Relaxed structures: Ga2Al5P7

A uniaxial stress strained Ga2Al5P7 along [11-20]. Positive strain is tensile. Indices refer to the conventional cell of the ordered crystal (R3m). On the cubic axes of the simpler crystal in which Al and Ga aren't told apart, [11-20] is of the type <110>. The atoms and the rest of the lattice relaxed, so that the only stress is the imposed one.

Ga2Al5P7 (R3m), relaxed in HSE06 (VASP):
{"group": "R3m", "cell": {"a": 3.865, "c": 66.268}, "sites": [["Al", "3a", 0, 0, 0.1429], ["Al", "3a", 0, 0, 0.2857], ["Al", "3a", 0, 0, 0.4286], ["Al", "3a", 0, 0, 0.7142], ["Al", "3a", 0, 0, 0.8572], ["Ga", "3a", 0, 0, 0.5715], ["Ga", "3a", 0, 0, 0], ["P", "3a", 0, 0, 0.0357], ["P", "3a", 0, 0, 0.1786], ["P", "3a", 0, 0, 0.3214], ["P", "3a", 0, 0, 0.4643], ["P", "3a", 0, 0, 0.6072], ["P", "3a", 0, 0, 0.75], ["P", "3a", 0, 0, 0.8929]]}

Ga2Al5P7 (R3m), relaxed in PBEsol (VASP):
{"group": "R3m", "cell": {"a": 3.863, "c": 66.208}, "sites": [["Al", "3a", 0, 0, 0.1427], ["Al", "3a", 0, 0, 0.2859], ["Al", "3a", 0, 0, 0.5715], ["Al", "3a", 0, 0, 0.7143], ["Al", "3a", 0, 0, 0.8571], ["Ga", "3a", 0, 0, 0.0001], ["Ga", "3a", 0, 0, 0.4285], ["P", "3a", 0, 0, 0.107], ["P", "3a", 0, 0, 0.2501], ["P", "3a", 0, 0, 0.3928], ["P", "3a", 0, 0, 0.5357], ["P", "3a", 0, 0, 0.6786], ["P", "3a", 0, 0, 0.8213], ["P", "3a", 0, 0, 0.9644]]}

Ga2Al5P7 (R3m), -2% uniaxial strain along [11-20], relaxed in HSE06 (VASP):
{"group": "Cm", "cell": {"a": 6.738, "b": 3.788, "c": 22.267, "beta": 95.33}, "sites": [["Al", "2a", 0.1441, 0, 0.4289], ["Al", "2a", 0.2151, 0.5, 0.1428], ["Al", "2a", 0.2867, 0, 0.8572], ["Al", "2a", 0.3585, 0.5, 0.5718], ["Al", "2a", 0.4297, 0, 0.2859], ["Ga", "2a", 0.0007, 0, 0.0001], ["Ga", "2a", 0.0725, 0.5, 0.7146], ["P", "2a", 0.0344, 0, 0.1069], ["P", "2a", 0.106, 0.5, 0.8214], ["P", "2a", 0.1777, 0, 0.5357], ["P", "2a", 0.2489, 0.5, 0.2497], ["P", "2a", 0.3202, 0, 0.964], ["P", "2a", 0.392, 0.5, 0.6785], ["P", "2a", 0.4634, 0, 0.3927]]}

Ga2Al5P7 (R3m), -2% uniaxial strain along [11-20], relaxed in PBEsol (VASP):
{"group": "Cm", "cell": {"a": 6.734, "b": 3.785, "c": 22.243, "beta": 95.31}, "sites": [["Al", "2a", 0.1442, 0, 0.429], ["Al", "2a", 0.215, 0.5, 0.1424], ["Al", "2a", 0.2868, 0, 0.8572], ["Al", "2a", 0.3587, 0.5, 0.5722], ["Al", "2a", 0.4297, 0, 0.2858], ["Ga", "2a", 0.0008, 0, 0.9999], ["Ga", "2a", 0.0726, 0.5, 0.7148], ["P", "2a", 0.0342, 0, 0.1064], ["P", "2a", 0.1059, 0.5, 0.8213], ["P", "2a", 0.1778, 0, 0.5359], ["P", "2a", 0.2487, 0.5, 0.2494], ["P", "2a", 0.3203, 0, 0.9641], ["P", "2a", 0.3921, 0.5, 0.6789], ["P", "2a", 0.4633, 0, 0.3927]]}

Ga2Al5P7 (R3m), -2% uniaxial strain along [11-20], relaxed in r2SCAN (VASP):
{"group": "Cm", "cell": {"a": 6.737, "b": 3.788, "c": 22.255, "beta": 95.33}, "sites": [["Al", "2a", 0.144, 0, 0.4289], ["Al", "2a", 0.2152, 0.5, 0.1427], ["Al", "2a", 0.2867, 0, 0.8572], ["Al", "2a", 0.3583, 0.5, 0.5719], ["Al", "2a", 0.4296, 0, 0.2858], ["Ga", "2a", 0.0012, 0, 0.0001], ["Ga", "2a", 0.0722, 0.5, 0.7147], ["P", "2a", 0.0345, 0, 0.1068], ["P", "2a", 0.106, 0.5, 0.8214], ["P", "2a", 0.1776, 0, 0.5358], ["P", "2a", 0.2489, 0.5, 0.2496], ["P", "2a", 0.3207, 0, 0.964], ["P", "2a", 0.3918, 0.5, 0.6786], ["P", "2a", 0.4633, 0, 0.3927]]}

Ga2Al5P7 (R3m), -1% uniaxial strain along [11-20], relaxed in HSE06 (VASP):
{"group": "Cm", "cell": {"a": 6.713, "b": 3.826, "c": 22.228, "beta": 95.55}, "sites": [["Al", "2a", 0.1435, 0, 0.4287], ["Al", "2a", 0.2147, 0.5, 0.1427], ["Al", "2a", 0.2862, 0, 0.8571], ["Al", "2a", 0.3578, 0.5, 0.5716], ["Al", "2a", 0.4291, 0, 0.2858], ["Ga", "2a", 0.0003, 0, 0], ["Ga", "2a", 0.0719, 0.5, 0.7145], ["P", "2a", 0.0351, 0, 0.107], ["P", "2a", 0.1066, 0.5, 0.8215], ["P", "2a", 0.1782, 0, 0.5358], ["P", "2a", 0.2495, 0.5, 0.2498], ["P", "2a", 0.3208, 0, 0.9641], ["P", "2a", 0.3924, 0.5, 0.6785], ["P", "2a", 0.4639, 0, 0.3928]]}

Ga2Al5P7 (R3m), -1% uniaxial strain along [11-20], relaxed in PBEsol (VASP):
{"group": "Cm", "cell": {"a": 6.712, "b": 3.824, "c": 22.212, "beta": 95.54}, "sites": [["Al", "2a", 0.1436, 0, 0.4289], ["Al", "2a", 0.2146, 0.5, 0.1424], ["Al", "2a", 0.2862, 0, 0.8571], ["Al", "2a", 0.358, 0.5, 0.572], ["Al", "2a", 0.4291, 0, 0.2857], ["Ga", "2a", 0.0003, 0, 0.9999], ["Ga", "2a", 0.072, 0.5, 0.7147], ["P", "2a", 0.0349, 0, 0.1065], ["P", "2a", 0.1065, 0.5, 0.8214], ["P", "2a", 0.1782, 0, 0.536], ["P", "2a", 0.2494, 0.5, 0.2495], ["P", "2a", 0.3208, 0, 0.9641], ["P", "2a", 0.3925, 0.5, 0.679], ["P", "2a", 0.4638, 0, 0.3928]]}

Ga2Al5P7 (R3m), -1% uniaxial strain along [11-20], relaxed in r2SCAN (VASP):
{"group": "Cm", "cell": {"a": 6.717, "b": 3.827, "c": 22.226, "beta": 95.54}, "sites": [["Al", "2a", 0.1435, 0, 0.4288], ["Al", "2a", 0.2147, 0.5, 0.1426], ["Al", "2a", 0.2861, 0, 0.8571], ["Al", "2a", 0.3578, 0.5, 0.5718], ["Al", "2a", 0.4291, 0, 0.2857], ["Ga", "2a", 0.0006, 0, 0], ["Ga", "2a", 0.0717, 0.5, 0.7146], ["P", "2a", 0.0351, 0, 0.1069], ["P", "2a", 0.1066, 0.5, 0.8215], ["P", "2a", 0.1781, 0, 0.5359], ["P", "2a", 0.2495, 0.5, 0.2497], ["P", "2a", 0.321, 0, 0.964], ["P", "2a", 0.3922, 0.5, 0.6786], ["P", "2a", 0.4638, 0, 0.3928]]}

Ga2Al5P7 (R3m), +1% uniaxial strain along [11-20], relaxed in HSE06 (VASP):
{"group": "Cm", "cell": {"a": 6.671, "b": 3.904, "c": 22.166, "beta": 96.0}, "sites": [["Al", "2a", 0.0719, 0.5, 0.7144], ["Al", "2a", 0.1435, 0, 0.4286], ["Al", "2a", 0.2149, 0.5, 0.1431], ["Al", "2a", 0.2861, 0, 0.8574], ["Al", "2a", 0.3577, 0.5, 0.5715], ["Ga", "2a", 0.0004, 0, 0.0002], ["Ga", "2a", 0.4293, 0, 0.2857], ["P", "2a", 0.0352, 0.5, 0.607], ["P", "2a", 0.1069, 0, 0.3213], ["P", "2a", 0.1781, 0.5, 0.0358], ["P", "2a", 0.2494, 0, 0.75], ["P", "2a", 0.321, 0.5, 0.464], ["P", "2a", 0.3923, 0, 0.1783], ["P", "2a", 0.4635, 0.5, 0.8927]]}

Ga2Al5P7 (R3m), +1% uniaxial strain along [11-20], relaxed in PBEsol (VASP):
{"group": "Cm", "cell": {"a": 6.668, "b": 3.901, "c": 22.151, "beta": 96.01}, "sites": [["Al", "2a", 0.1423, 0, 0.4287], ["Al", "2a", 0.2138, 0.5, 0.1422], ["Al", "2a", 0.2851, 0, 0.8569], ["Al", "2a", 0.3566, 0.5, 0.5717], ["Al", "2a", 0.4281, 0, 0.2855], ["Ga", "2a", 0.0708, 0.5, 0.7145], ["Ga", "2a", 0.4996, 0.5, 0.9997], ["P", "2a", 0.0364, 0, 0.1068], ["P", "2a", 0.1077, 0.5, 0.8216], ["P", "2a", 0.1791, 0, 0.5362], ["P", "2a", 0.2506, 0.5, 0.2498], ["P", "2a", 0.322, 0, 0.9643], ["P", "2a", 0.3932, 0.5, 0.6791], ["P", "2a", 0.4648, 0, 0.393]]}

Ga2Al5P7 (R3m), +1% uniaxial strain along [11-20], relaxed in r2SCAN (VASP):
{"group": "Cm", "cell": {"a": 6.675, "b": 3.904, "c": 22.17, "beta": 96.0}, "sites": [["Al", "2a", 0.1424, 0, 0.4286], ["Al", "2a", 0.2136, 0.5, 0.1424], ["Al", "2a", 0.2851, 0, 0.8569], ["Al", "2a", 0.3567, 0.5, 0.5715], ["Al", "2a", 0.428, 0, 0.2855], ["Ga", "2a", 0.0712, 0.5, 0.7144], ["Ga", "2a", 0.4993, 0.5, 0.9998], ["P", "2a", 0.0362, 0, 0.1072], ["P", "2a", 0.1078, 0.5, 0.8217], ["P", "2a", 0.1792, 0, 0.5361], ["P", "2a", 0.2505, 0.5, 0.2499], ["P", "2a", 0.3217, 0, 0.9642], ["P", "2a", 0.3935, 0.5, 0.6788], ["P", "2a", 0.4648, 0, 0.393]]}

Ga2Al5P7 (R3m), +2% uniaxial strain along [11-20], relaxed in HSE06 (VASP):
{"group": "Cm", "cell": {"a": 6.649, "b": 3.942, "c": 22.136, "beta": 96.24}, "sites": [["Al", "2a", 0.1417, 0, 0.4284], ["Al", "2a", 0.2135, 0.5, 0.1425], ["Al", "2a", 0.2846, 0, 0.8568], ["Al", "2a", 0.3558, 0.5, 0.5713], ["Al", "2a", 0.4276, 0, 0.2855], ["Ga", "2a", 0.0702, 0.5, 0.7141], ["Ga", "2a", 0.4992, 0.5, 0.9998], ["P", "2a", 0.0371, 0, 0.1074], ["P", "2a", 0.1083, 0.5, 0.8218], ["P", "2a", 0.1794, 0, 0.5361], ["P", "2a", 0.2512, 0.5, 0.2502], ["P", "2a", 0.3225, 0, 0.9643], ["P", "2a", 0.3935, 0.5, 0.6787], ["P", "2a", 0.4653, 0, 0.3931]]}

Ga2Al5P7 (R3m), +2% uniaxial strain along [11-20], relaxed in PBEsol (VASP):
{"group": "Cm", "cell": {"a": 6.645, "b": 3.94, "c": 22.121, "beta": 96.26}, "sites": [["Al", "2a", 0.1417, 0, 0.4285], ["Al", "2a", 0.2134, 0.5, 0.1421], ["Al", "2a", 0.2846, 0, 0.8568], ["Al", "2a", 0.3558, 0.5, 0.5716], ["Al", "2a", 0.4275, 0, 0.2854], ["Ga", "2a", 0.0702, 0.5, 0.7143], ["Ga", "2a", 0.4991, 0.5, 0.9996], ["P", "2a", 0.0371, 0, 0.107], ["P", "2a", 0.1083, 0.5, 0.8217], ["P", "2a", 0.1795, 0, 0.5363], ["P", "2a", 0.2512, 0.5, 0.2499], ["P", "2a", 0.3225, 0, 0.9644], ["P", "2a", 0.3936, 0.5, 0.6792], ["P", "2a", 0.4654, 0, 0.3931]]}

Ga2Al5P7 (R3m), +2% uniaxial strain along [11-20], relaxed in r2SCAN (VASP):
{"group": "Cm", "cell": {"a": 6.653, "b": 3.943, "c": 22.143, "beta": 96.24}, "sites": [["Al", "2a", 0.1417, 0, 0.4285], ["Al", "2a", 0.2131, 0.5, 0.1423], ["Al", "2a", 0.2847, 0, 0.8568], ["Al", "2a", 0.3561, 0.5, 0.5714], ["Al", "2a", 0.4274, 0, 0.2854], ["Ga", "2a", 0.071, 0.5, 0.7143], ["Ga", "2a", 0.499, 0.5, 0.9998], ["P", "2a", 0.0368, 0, 0.1073], ["P", "2a", 0.1084, 0.5, 0.8219], ["P", "2a", 0.1796, 0, 0.5362], ["P", "2a", 0.2508, 0.5, 0.2501], ["P", "2a", 0.3222, 0, 0.9643], ["P", "2a", 0.3941, 0.5, 0.6788], ["P", "2a", 0.4651, 0, 0.3931]]}

Ga2Al5P7 (R3m), +2% uniaxial strain along [11-20], other dimensions held, relaxed in HSE06 (VASP):
{"group": "Cm", "cell": {"a": 6.695, "b": 3.942, "c": 22.202, "beta": 95.77}, "sites": [["Al", "2a", 0.0723, 0.5, 0.7145], ["Al", "2a", 0.1439, 0, 0.4287], ["Al", "2a", 0.2153, 0.5, 0.1432], ["Al", "2a", 0.2866, 0, 0.8575], ["Al", "2a", 0.3581, 0.5, 0.5716], ["Ga", "2a", 0.0008, 0, 0.0002], ["Ga", "2a", 0.4296, 0, 0.2858], ["P", "2a", 0.0347, 0.5, 0.6069], ["P", "2a", 0.1065, 0, 0.3213], ["P", "2a", 0.1777, 0.5, 0.0357], ["P", "2a", 0.2489, 0, 0.7498], ["P", "2a", 0.3205, 0.5, 0.4639], ["P", "2a", 0.3919, 0, 0.1782], ["P", "2a", 0.4632, 0.5, 0.8926]]}

Ga2Al5P7 (R3m), +2% uniaxial strain along [11-20], other dimensions held, relaxed in PBEsol (VASP):
{"group": "Cm", "cell": {"a": 6.69, "b": 3.94, "c": 22.182, "beta": 95.77}, "sites": [["Al", "2a", 0.0725, 0.5, 0.7146], ["Al", "2a", 0.1439, 0, 0.4284], ["Al", "2a", 0.2154, 0.5, 0.1432], ["Al", "2a", 0.2869, 0, 0.8579], ["Al", "2a", 0.3582, 0.5, 0.5715], ["Ga", "2a", 0.0008, 0, 0.0004], ["Ga", "2a", 0.4296, 0, 0.2856], ["P", "2a", 0.0347, 0.5, 0.6069], ["P", "2a", 0.1063, 0, 0.3208], ["P", "2a", 0.1775, 0.5, 0.0356], ["P", "2a", 0.249, 0, 0.7501], ["P", "2a", 0.3203, 0.5, 0.4637], ["P", "2a", 0.3918, 0, 0.1783], ["P", "2a", 0.4633, 0.5, 0.893]]}

Ga2Al5P7 (R3m), +2% uniaxial strain along [11-20], other dimensions held, relaxed in r2SCAN (VASP):
{"group": "Cm", "cell": {"a": 6.695, "b": 3.943, "c": 22.197, "beta": 95.77}, "sites": [["Al", "2a", 0.0724, 0.5, 0.7145], ["Al", "2a", 0.1435, 0, 0.4286], ["Al", "2a", 0.2154, 0.5, 0.1433], ["Al", "2a", 0.287, 0, 0.8577], ["Al", "2a", 0.3579, 0.5, 0.5715], ["Ga", "2a", 0.0014, 0, 0.0002], ["Ga", "2a", 0.429, 0, 0.2857], ["P", "2a", 0.0346, 0.5, 0.6069], ["P", "2a", 0.1059, 0, 0.3212], ["P", "2a", 0.1783, 0.5, 0.0358], ["P", "2a", 0.2491, 0, 0.7499], ["P", "2a", 0.3201, 0.5, 0.4638], ["P", "2a", 0.3918, 0, 0.1782], ["P", "2a", 0.4636, 0.5, 0.8927]]}
